Magnetic moments of Ca4Cr6MoO16 (Fmm2)

The starting structure is that of Ca4Al6WO16 (I-43m), with Al replaced by Cr, and W replaced by Mo.

Method
VASP relaxed the atoms and the lattice in PBE+U, with PBE PAW potentials (O, Ca_pv, Cr_pv, Mo_pv), a 520 eV cutoff, Gaussian smearing of 0.05 eV, U = 3.7 eV on Cr d, U = 4.38 eV on Mo d and 3×3×3 k-points along the computed cell's own vectors. r2SCAN was run once at that geometry, with no U, from the same starting spins. Its potential for Cr has the 3p shell in the core. The spins are collinear and spin–orbit coupling is left out, so no moment has an orbital part. An atom's moment is the part within a sphere round it, so the atoms' moments needn't add up to the cell's. In a test, such moments on V to Ni lay typically 0.2 to 0.4 μB from measured ordered moments. In a test, a search of spin orders like the one below ended with antiparallel spins for three in four known antiferromagnets, and with parallel ones for seven in eight ferromagnets.

Computing times, on virtual CPUs of a shared Intel Xeon server
Method | k-points | Work | Runs | Total CPU time
PBE+U (VASP) | 3×3×3 | 1 cell of 27 atoms, relaxed | 16 | 19 h
r2SCAN (VASP) | 3×3×3 | 1 cell of 27 atoms, fixed geometry | 1 | 84 min
A total includes any relaxation, mostly from another method's geometry, and further runs for band edges, spin states, other properties or references, whose cells and meshes can differ.

The atoms moved far, or the cell changed much in shape, as it relaxed. So its bonds may not be those of the starting structure. The PBE+U formation energy is against the pure elements, each relaxed by the same method but with no U on Cr or Mo. It includes the fitted corrections of Wang et al. (2021) that the Materials Project uses: −0.687 eV for each O, −1.999 eV for each Cr and −3.202 eV for each Mo. In a test on known compounds, such values lay typically 0.05 eV per atom from measured enthalpies, and over 0.18 in one case of ten. It doesn't show whether the crystal is stable against other compounds.

Structure
The crystal is orthorhombic (Fmm2). Its 27-atom cell in POSCAR format:
Ca4Cr6MoO16
1.0
-5.1818 4.6673 4.6673
5.1818 -4.7357 4.7357
5.1818 4.7357 -4.7357
O Ca Cr Mo
16 4 6 1
Direct
0.6535 0.3716 0.3716
0.7123 0.7159 0.355
0.7123 0.355 0.7159
0.6632 0.0139 0.2911
0.6632 0.2911 0.0139
0.3368 0.6278 0.3507
0.2877 0.0035 0.6426
0 0.6379 0.2942
0 0.2942 0.6379
0.2877 0.6426 0.0035
0.3368 0.3507 0.6278
0.78 0.7834 0.7834
0 0.98 0.195
0.22 0.0034 0.0034
0 0.195 0.98
0.3465 0.718 0.718
0 0.0271 0.4637
0 0.4637 0.0271
0.5265 0.5183 0.5183
0.4735 0.9918 0.9918
0.5 0.2577 0.7577
0.7377 0.242 0.5008
0.7377 0.5008 0.242
0.2623 0.5042 0.7631
0.2623 0.7631 0.5042
0.5 0.7577 0.2577
0 0.9897 0.9897

Spin moments in μB, in the same order of atoms:
PBE+U: 0.00 0.02 −0.02 −0.01 0.01 −0.01 −0.02 0.00 0.00 0.02 0.01 0.00 0.00 0.00 0.00 0.00 0.00 0.00 0.00 0.00 2.86 2.82 −2.82 −2.82 2.82 −2.86 0.00
r2SCAN: 0.00 0.00 0.00 −0.01 0.01 −0.01 0.00 0.00 0.00 0.00 0.01 0.00 0.00 0.00 0.00 0.00 0.00 0.00 0.00 0.00 2.75 2.69 −2.69 −2.69 2.69 −2.75 0.00

Results
Net spin moment of the 27-atom cell: PBE+U gives 0.00 μB, r2SCAN gives 0.00 μB
Formation energy: PBE+U gives −2.384 eV/atom
Volume: PBE+U gives 16.97 Å³ per atom

In PBE+U the state given has antiparallel spins that cancel, and a gap at the computed k-points. Its spins started with sizes of 4 μB on Cr. The crystal was first relaxed from a start with parallel spins, and two other patterns of signs were then tried at that geometry. The lower lay 64 meV per atom of Cr below the first state, so it was relaxed in its turn and is the one given. The first had parallel spins, with a net moment of 18.00 μB for this cell. An order that wasn't tried may lie lower. The relaxation kept the symmetry of the atoms and their starting spins. Any distortions of under 0.02 Å were then averaged out. The crystal started in the space group I-43m and ended in Fmm2. That change may belong to this one state at 0 K, and need not be seen in a sample.